Relaxed structures: Ce3AlC

In Ce3AlC, one Al atom in 8 was replaced by Zn or Sn. All runs used one cell of 40 atoms, in which the atoms and the lattice relaxed.

Ce3AlC (Pm-3m), spin-polarized, relaxed in PBEsol:
{"group": "Pm-3m", "cell": {"a": 4.854}, "sites": [["Al", "1a", 0, 0, 0], ["C", "1b", 0.5, 0.5, 0.5], ["Ce", "3c", 0, 0.5, 0.5]]}

Ce3AlC (Pm-3m), spin-polarized, relaxed in r2SCAN (doubtful):
{"group": "Pm-3m", "cell": {"a": 4.986}, "sites": [["Al", "1a", 0, 0, 0], ["C", "1b", 0.5, 0.5, 0.5], ["Ce", "3c", 0, 0.5, 0.5]]}

Zn substituting for Al in Ce3AlC (Pm-3m), 1 in 8, spin-polarized, relaxed in PBEsol:
{"group": "Pm-3m", "cell": {"a": 9.702}, "sites": [["Al", "1b", 0.5, 0.5, 0.5], ["Al", "3c", 0, 0.5, 0.5], ["Al", "3d", 0, 0, 0.5], ["C", "8g", 0.2498, 0.2498, 0.2498], ["Ce", "12i", 0, 0.2504, 0.2504], ["Ce", "12j", 0.2497, 0.2497, 0.5], ["Zn", "1a", 0, 0, 0]]}

Zn substituting for Al in Ce3AlC (Pm-3m), 1 in 8, spin-polarized, relaxed in r2SCAN (doubtful):
{"group": "Pm-3m", "cell": {"a": 9.967}, "sites": [["Al", "1b", 0.5, 0.5, 0.5], ["Al", "3c", 0, 0.5, 0.5], ["Al", "3d", 0, 0, 0.5], ["C", "8g", 0.2498, 0.2498, 0.2498], ["Ce", "12i", 0, 0.2501, 0.2501], ["Ce", "12j", 0.2501, 0.2501, 0.5], ["Zn", "1a", 0, 0, 0]]}

Sn substituting for Al in Ce3AlC (Pm-3m), 1 in 8, spin-polarized, relaxed in PBEsol:
{"group": "Pm-3m", "cell": {"a": 9.72}, "sites": [["Al", "1b", 0.5, 0.5, 0.5], ["Al", "3c", 0, 0.5, 0.5], ["Al", "3d", 0, 0, 0.5], ["C", "8g", 0.2498, 0.2498, 0.2498], ["Ce", "12i", 0, 0.2519, 0.2519], ["Ce", "12j", 0.2504, 0.2504, 0.5], ["Sn", "1a", 0, 0, 0]]}

Sn substituting for Al in Ce3AlC (Pm-3m), 1 in 8, spin-polarized, relaxed in r2SCAN (doubtful):
{"group": "Pm-3m", "cell": {"a": 9.981}, "sites": [["Al", "1b", 0.5, 0.5, 0.5], ["Al", "3c", 0, 0.5, 0.5], ["Al", "3d", 0, 0, 0.5], ["C", "8g", 0.2498, 0.2498, 0.2498], ["Ce", "12i", 0, 0.2519, 0.2519], ["Ce", "12j", 0.2504, 0.2504, 0.5], ["Sn", "1a", 0, 0, 0]]}
